Ga2BAsSb2 (P3m1)

This crystal was derived from Ga2AlAsSb2 (P3m1; itself made from GaSb by substitution) by replacing Al by B.

The geometry is from PBEsol (GPAW, 550 eV cutoff) under symmetry constraints. Values from the machine-learned potential PET-MAD-S 1.6 follow a separate relaxation.

Computing times, on virtual CPUs of a shared Intel Xeon (Granite Rapids) server
Method | k-points | One run
PBEsol (GPAW) | 10×10×4 | 4 min on 2 CPUs
r2SCAN+rVV10+SOC (our DFT code) | 10×10×4 | not given
PET-MAD-S 1.6 | n/a | under 1 s on 1 CPU
One run is the wall time to compute the 6-atom cell from scratch, at fixed geometry with those k-points, plus any analysis of its bands, orbitals and charges, which differs between methods.

The density of states is a broadened average over interpolated bands, and can be 20% or more from the value at the Fermi level itself. The orbitals' densities at the program's own Fermi level add up to more than the PBEsol density of states. Two such values in three are over 10% too low, and some by half.

The crystal is trigonal (P3m1). Its primitive cell in fractional coordinates:
a, b, c = 4.001, 4.001, 9.95 Å; α, β, γ = 90°, 90°, 120°
B 0.3333 0.6667 0.3486
Ga 0 0 0.0148
Ga 0.6667 0.3333 0.6431
As 0.3333 0.6667 0.5577
Sb 0.6667 0.3333 0.907
Sb 0 0 0.2788

Formation energy (eV/atom): PBEsol gives 0.074, PET-MAD-S 1.6 gives −0.032
Volume per atom (Å³): PBEsol gives 22.99, PET-MAD-S 1.6 gives 23.10
Bulk modulus (GPa): PET-MAD-S 1.6 gives 66
Density of states at E_F (states/eV per atom): PBEsol gives 0.03

It has no band gap in PBEsol.

At 0 K, PET-MAD-S 1.6 finds no imaginary vibration in a supercell of 24 atoms. In PBEsol it is unstable against its elements.